Relaxed structures: AuCd

The outermost plane of Cd on both faces of a (11-20) film of AuCd was replaced by Li, In or Tl. The film has 10 atoms in its cell. They relaxed, at the in-plane lattice that an earlier step gave it.

A (11-20) film of AuCd, about 8 Å thick, relaxed in PBEsol (Quantum ESPRESSO):
10
Lattice="4.6388 0 0 0 5.2262 0 0 0 19.0726" pbc="T T F"
Cd 0 2.532 6.425
Au 2.319 1.013 6.736
Au 2.319 3.544 7.904
Cd 0 5.156 7.903
Au 2.319 0.806 9.536
Cd 0 2.577 9.536
Au 2.319 3.544 11.169
Cd 0 5.156 11.169
Au 2.319 1.013 12.337
Cd 0 2.532 12.648

A (11-20) film of AuCd, about 8 Å thick, with Li for the outermost Cd, relaxed in PBEsol (Quantum ESPRESSO):
10
Lattice="4.6388 0 0 0 5.2262 0 0 0 19.1835" pbc="T T F"
Li 0 2.582 6.521
Au 2.319 1.044 6.884
Cd 0 5.127 7.949
Au 2.319 3.519 8.007
Au 2.319 0.758 9.592
Cd 0 2.573 9.592
Au 2.319 3.519 11.177
Cd 0 5.127 11.235
Au 2.319 1.044 12.3
Li 0 2.582 12.662

A (11-20) film of AuCd, about 8 Å thick, with In for the outermost Cd, relaxed in PBEsol (Quantum ESPRESSO):
10
Lattice="4.6388 0 0 0 5.2262 0 0 0 19.1835" pbc="T T F"
In 0 2.473 6.366
Au 2.319 0.975 6.799
Au 2.319 3.558 7.85
Cd 0 5.133 8.032
Au 2.319 0.974 9.592
Cd 0 2.622 9.592
Cd 0 5.133 11.152
Au 2.319 3.558 11.334
Au 2.319 0.975 12.384
In 0 2.473 12.818

A (11-20) film of AuCd, about 8 Å thick, with Tl for the outermost Cd, relaxed in PBEsol (Quantum ESPRESSO):
10
Lattice="4.6388 0 0 0 5.2262 0 0 0 19.1835" pbc="T T F"
Tl 0 2.587 5.978
Au 2.319 1.019 6.849
Cd 0 5.099 7.918
Au 2.319 3.53 8.113
Au 2.319 0.858 9.592
Cd 0 2.545 9.592
Au 2.319 3.53 11.071
Cd 0 5.099 11.265
Au 2.319 1.019 12.334
Tl 0 2.587 13.205
